Cd2Zn3S3Se2 (Imm2)

The starting structure is that of ZnS (F-43m), with 2/5 of the S replaced by Se and 2/5 of the Zn replaced by Cd in one ordered arrangement.

We optimised the atoms and lattice with plane-wave HSE06, keeping the symmetry. We then ran r2SCAN+SOC and the hybrid HSEsol+SOC on the result. For comparison we relaxed it with r2SCAN.

Computing times, on virtual CPUs of a shared Intel Xeon server
Method | k-points | One run
HSE06 | 7×7×7 | 3.9 min on 12 CPUs
r2SCAN | 7×7×7 | 3.2 min on 2 CPUs
r2SCAN+SOC | 7×7×7 | 5.8 min on 4 CPUs
HSEsol+SOC | 4×4×4 | 12 min on 8 CPUs
One run is the wall time to compute the 10-atom cell from scratch, at fixed geometry with those k-points, plus any analysis of its bands, orbitals and charges, which differs between methods. Semilocal runs correct the energies, forces and stresses of HSEsol+SOC for a coarse k-mesh, and a single run's time leaves them out.

The formation energy's elemental references include the S8 molecule. HSEsol is HSE06's screened hybrid on PBEsol in place of PBE.

Property | Method and value
Band gap (eV) | HSE06 gives 2.13, r2SCAN gives 1.62, r2SCAN+SOC gives 1.54, HSEsol+SOC gives 1.94
Formation energy (eV/atom) | HSE06 gives −0.850, r2SCAN gives −0.860
Volume per atom (Å³) | HSE06 gives 23.34, r2SCAN gives 23.04
Harmonic-mean electron mass (m_e) | r2SCAN gives 0.148, HSEsol+SOC gives 0.148
Harmonic-mean hole mass (m_e) | r2SCAN gives 0.38, HSEsol+SOC gives 0.37

In HSE06 the gap is direct.

At 0 K, PBEsol in a DFT program finds no imaginary vibration at the zone centre.

data_Cd2Zn3S3Se2
_symmetry_space_group_name_H-M 'Imm2'
_symmetry_Int_Tables_number 44
_cell_length_a 4.02
_cell_length_b 4.037
_cell_length_c 28.774
_cell_angle_alpha 90
_cell_angle_beta 90
_cell_angle_gamma 90
loop_
_atom_site_label
_atom_site_fract_x
_atom_site_fract_y
_atom_site_fract_z
S1 0.5 0 0.3579
S2 0 0.5 0.0532
S3 0 0.5 0.446
Zn1 0 0 0.4021
Zn2 0 0 0.1966
Zn3 0 0 0.5976
Se1 0 0.5 0.2457
Se2 0.5 0 0.1469
Cd1 0 0 0.9997
Cd2 0 0 0.8044